Relaxed structures: Fe

The amount of Hf in Fe was varied, by putting it in place of one Fe atom in cells of 32, 16 and 8 atoms. In each cell the atoms and the lattice relaxed.

Fe (Im-3m), spin-polarized, relaxed in LAK (VASP):
{"group": "Im-3m", "cell": {"a": 2.931}, "sites": [["Fe", "2a", 0, 0, 0]]}

Hf substituting for Fe in Fe (Im-3m), 3.12% Hf, spin-polarized, relaxed in PBE (GPAW):
{"group": "Fm-3m", "cell": {"a": 11.466}, "sites": [["Fe", "4b", 0, 0, 0.5], ["Fe", "8c", 0.25, 0.25, 0.25], ["Fe", "24d", 0, 0.25, 0.25], ["Fe", "24e", 0, 0, 0.2512], ["Fe", "32f", 0.1243, 0.1243, 0.3757], ["Fe", "32f", 0.1293, 0.1293, 0.1293], ["Hf", "4a", 0, 0, 0]]}

Hf substituting for Fe in Fe (Im-3m), 6.25% Hf, spin-polarized, relaxed in PBE (GPAW):
{"group": "Pm-3m", "cell": {"a": 5.778}, "sites": [["Fe", "1b", 0.5, 0.5, 0.5], ["Fe", "3c", 0, 0.5, 0.5], ["Fe", "3d", 0, 0, 0.5], ["Fe", "8g", 0.2573, 0.2573, 0.2573], ["Hf", "1a", 0, 0, 0]]}

Hf substituting for Fe in Fe (Im-3m), 12.5% Hf, spin-polarized, relaxed in PBE (GPAW):
{"group": "Im-3m", "cell": {"a": 5.867}, "sites": [["Fe", "6b", 0, 0, 0.5], ["Fe", "8c", 0.25, 0.25, 0.25], ["Hf", "2a", 0, 0, 0]]}

Hf substituting for Fe in Fe (Im-3m), 12.5% Hf, spin-polarized, relaxed in LDA (Quantum ESPRESSO):
{"group": "Im-3m", "cell": {"a": 5.659}, "sites": [["Fe", "6b", 0, 0, 0.5], ["Fe", "8c", 0.25, 0.25, 0.25], ["Hf", "2a", 0, 0, 0]]}

Hf substituting for Fe in Fe (Im-3m), 12.5% Hf, spin-polarized, relaxed in LAK (VASP):
{"group": "Im-3m", "cell": {"a": 6.056}, "sites": [["Fe", "6b", 0, 0, 0.5], ["Fe", "8c", 0.25, 0.25, 0.25], ["Hf", "2a", 0, 0, 0]]}
